Relaxed structures: SrZnSb2

One point defect at a time was put into SrZnSb2: Sb-on-Zn antisite; Sb vacancy (8-fold site). The perfect cell has 32 atoms. Its lattice was held, and the atoms relaxed.

A neutral Sb-on-Zn antisite in SrZnSb2 (P4/nmm), 32-atom cell, relaxed in r2SCAN:
{"group": "I-4m2", "cell": {"a": 8.793, "c": 23.184}, "sites": [["Sb", "2a", 0, 0, 0], ["Sb", "2c", 0, 0.5, 0.25], ["Sb", "2d", 0, 0.5, 0.75], ["Sb", "4e", 0, 0, 0.2477], ["Sb", "8h", 0.2496, 0.2504, 0.75], ["Sb", "8i", 0, 0.2476, 0.5734], ["Sb", "8i", 0, 0.2708, 0.0736], ["Sr", "8i", 0, 0.2425, 0.3605], ["Sr", "8i", 0, 0.2514, 0.8628], ["Zn", "2b", 0, 0, 0.5], ["Zn", "4f", 0, 0.5, 0.5055], ["Zn", "8g", 0.2412, 0.2412, 0.5]]}

A neutral Sb-on-Zn antisite in SrZnSb2 (P4/nmm), 32-atom cell, relaxed in PBEsol:
{"group": "I-4m2", "cell": {"a": 8.721, "c": 22.417}, "sites": [["Sb", "2a", 0, 0, 0], ["Sb", "2c", 0, 0.5, 0.25], ["Sb", "2d", 0, 0.5, 0.75], ["Sb", "4e", 0, 0, 0.248], ["Sb", "8h", 0.2498, 0.2502, 0.75], ["Sb", "8i", 0, 0.2506, 0.5745], ["Sb", "8i", 0, 0.268, 0.0795], ["Sr", "8i", 0, 0.2398, 0.3638], ["Sr", "8i", 0, 0.2518, 0.8653], ["Zn", "2b", 0, 0, 0.5], ["Zn", "4f", 0, 0.5, 0.5017], ["Zn", "8g", 0.2449, 0.2449, 0.5]]}

A neutral Sb vacancy (8-fold site) in SrZnSb2 (P4/nmm), 32-atom cell, relaxed in r2SCAN:
{"group": "I-4m2", "cell": {"a": 8.793, "c": 23.184}, "sites": [["Sb", "2b", 0, 0, 0.5], ["Sb", "4f", 0, 0.5, 0.5005], ["Sb", "8g", 0.245, 0.245, 0], ["Sb", "8i", 0, 0.2488, 0.8214], ["Sb", "8i", 0, 0.2504, 0.322], ["Sr", "8i", 0, 0.2497, 0.6131], ["Sr", "8i", 0, 0.2536, 0.1132], ["Zn", "2c", 0, 0.5, 0.25], ["Zn", "2d", 0, 0.5, 0.75], ["Zn", "4e", 0, 0, 0.2505], ["Zn", "8h", 0.2491, 0.2509, 0.25]]}

A neutral Sb vacancy (8-fold site) in SrZnSb2 (P4/nmm), 32-atom cell, relaxed in PBEsol:
{"group": "I-4m2", "cell": {"a": 8.721, "c": 22.417}, "sites": [["Sb", "2c", 0, 0.5, 0.25], ["Sb", "4e", 0, 0, 0.2505], ["Sb", "8h", 0.246, 0.254, 0.75], ["Sb", "8i", 0, 0.2492, 0.075], ["Sb", "8i", 0, 0.2513, 0.5738], ["Sr", "8i", 0, 0.2476, 0.8656], ["Sr", "8i", 0, 0.2501, 0.3662], ["Zn", "2a", 0, 0, 0], ["Zn", "2b", 0, 0, 0.5], ["Zn", "4f", 0, 0.5, 0.0008], ["Zn", "8g", 0.2485, 0.2485, 0]]}
